Relaxed structures: Al5P3As2

In Al5P3As2, one As atom in 8 (site 1 of 2) was replaced by Ge or Sn. All runs used one cell of 40 atoms, in which the atoms and the lattice relaxed.

Ge substituting for As (site 1 of 2) in Al5P3As2 (R3m), 1 in 8, spin-polarized, relaxed in PBEsol (VASP):
{"group": "R3m", "cell": {"a": 7.838, "c": 48.406}, "sites": [["Al", "3a", 0, 0, 0.1998], ["Al", "3a", 0, 0, 0.399], ["Al", "3a", 0, 0, 0.5988], ["Al", "3a", 0, 0, 0.8025], ["Al", "3a", 0, 0, 0.9997], ["Al", "9b", 0.0006, 0.5003, 0.0006], ["Al", "9b", 0.0017, 0.5008, 0.2003], ["Al", "9b", 0.0018, 0.5009, 0.3981], ["Al", "9b", 0.167, 0.334, 0.1352], ["Al", "9b", 0.1671, 0.3342, 0.9314], ["As", "3a", 0, 0, 0.9491], ["As", "9b", 0.0005, 0.5002, 0.7508], ["As", "9b", 0.0009, 0.5005, 0.9499], ["Ge", "3a", 0, 0, 0.7521], ["P", "3a", 0, 0, 0.1507], ["P", "3a", 0, 0, 0.35], ["P", "3a", 0, 0, 0.55], ["P", "9b", 0.0014, 0.5007, 0.1514], ["P", "9b", 0.1669, 0.3338, 0.8825], ["P", "9b", 0.1675, 0.3351, 0.6826]]}

Sn substituting for As (site 1 of 2) in Al5P3As2 (R3m), 1 in 8, spin-polarized, relaxed in PBEsol (VASP):
{"group": "R3m", "cell": {"a": 7.862, "c": 48.615}, "sites": [["Al", "3a", 0, 0, 0.1997], ["Al", "3a", 0, 0, 0.3989], ["Al", "3a", 0, 0, 0.5995], ["Al", "3a", 0, 0, 0.8056], ["Al", "3a", 0, 0, 0.9981], ["Al", "9b", 0.0015, 0.5008, 0.0005], ["Al", "9b", 0.0038, 0.5019, 0.2009], ["Al", "9b", 0.1667, 0.3335, 0.1354], ["Al", "9b", 0.1678, 0.3356, 0.9312], ["Al", "9b", 0.1734, 0.3469, 0.7303], ["As", "3a", 0, 0, 0.9479], ["As", "9b", 0.0019, 0.501, 0.9499], ["As", "9b", 0.167, 0.3341, 0.0842], ["P", "3a", 0, 0, 0.1507], ["P", "3a", 0, 0, 0.3501], ["P", "3a", 0, 0, 0.551], ["P", "9b", 0.0049, 0.5025, 0.1522], ["P", "9b", 0.1673, 0.3345, 0.8824], ["P", "9b", 0.169, 0.3379, 0.6817], ["Sn", "3a", 0, 0, 0.7525]]}
